Relaxed structures: CsAlMo2O8

One point defect at a time was put into CsAlMo2O8: O vacancy (4-fold site); Mo vacancy; Al-on-Mo antisite. The perfect cell has 36 atoms. Its lattice was held, and the atoms relaxed.

A neutral O vacancy (4-fold site) in CsAlMo2O8 (P-3m1), 36-atom cell, relaxed in PBEsol (VASP):
{"group": "R3", "cell": {"a": 9.665, "c": 23.923}, "sites": [["Al", "9b", 0.0002, 0.6644, 0.1665], ["Cs", "9b", 0.0002, 0.6585, 0.9991], ["Mo", "3a", 0, 0, 0.1086], ["Mo", "3a", 0, 0, 0.4307], ["Mo", "3a", 0, 0, 0.764], ["Mo", "9b", 0.001, 0.3336, 0.9019], ["O", "3a", 0, 0, 0.3583], ["O", "3a", 0, 0, 0.6916], ["O", "9b", 0.0032, 0.3335, 0.9742], ["O", "9b", 0.0086, 0.5126, 0.8794], ["O", "9b", 0.0098, 0.5135, 0.2137], ["O", "9b", 0.0112, 0.5142, 0.5455], ["O", "9b", 0.1588, 0.6778, 0.7864], ["O", "9b", 0.1623, 0.6737, 0.1202], ["O", "9b", 0.1669, 0.6824, 0.4535]]}

A neutral Mo vacancy in CsAlMo2O8 (P-3m1), 36-atom cell, spin-polarized, relaxed in PBEsol (VASP):
{"group": "R3", "cell": {"a": 9.665, "c": 23.923}, "sites": [["Al", "9b", 0, 0.6776, 0.1649], ["Cs", "9b", 0.0035, 0.686, 0.0023], ["Mo", "3a", 0, 0, 0.4308], ["Mo", "3a", 0, 0, 0.7637], ["Mo", "9b", 0.0007, 0.337, 0.2329], ["O", "3a", 0, 0, 0.0602], ["O", "3a", 0, 0, 0.3589], ["O", "3a", 0, 0, 0.6919], ["O", "9b", 0.0003, 0.5082, 0.206], ["O", "9b", 0.0007, 0.508, 0.5455], ["O", "9b", 0.0027, 0.8673, 0.1263], ["O", "9b", 0.0164, 0.3383, 0.6384], ["O", "9b", 0.0174, 0.8304, 0.7842], ["O", "9b", 0.157, 0.8233, 0.2136], ["O", "9b", 0.1654, 0.6865, 0.118]]}

A neutral Al-on-Mo antisite in CsAlMo2O8 (P-3m1), 36-atom cell, spin-polarized, relaxed in PBEsol (VASP):
{"group": "R3", "cell": {"a": 9.665, "c": 23.923}, "sites": [["Al", "3a", 0, 0, 0.1051], ["Al", "9b", 0.0013, 0.6667, 0.8321], ["Cs", "9b", 0.0008, 0.671, 0.0002], ["Mo", "3a", 0, 0, 0.4298], ["Mo", "3a", 0, 0, 0.763], ["Mo", "9b", 0.0001, 0.3352, 0.2351], ["O", "3a", 0, 0, 0.0313], ["O", "3a", 0, 0, 0.3576], ["O", "3a", 0, 0, 0.6908], ["O", "9b", 0.0002, 0.8279, 0.1245], ["O", "9b", 0.0008, 0.8251, 0.7857], ["O", "9b", 0.0015, 0.5081, 0.5456], ["O", "9b", 0.0026, 0.3343, 0.6407], ["O", "9b", 0.1568, 0.8234, 0.5453], ["O", "9b", 0.1586, 0.6676, 0.1191], ["O", "9b", 0.1596, 0.8248, 0.2125]]}
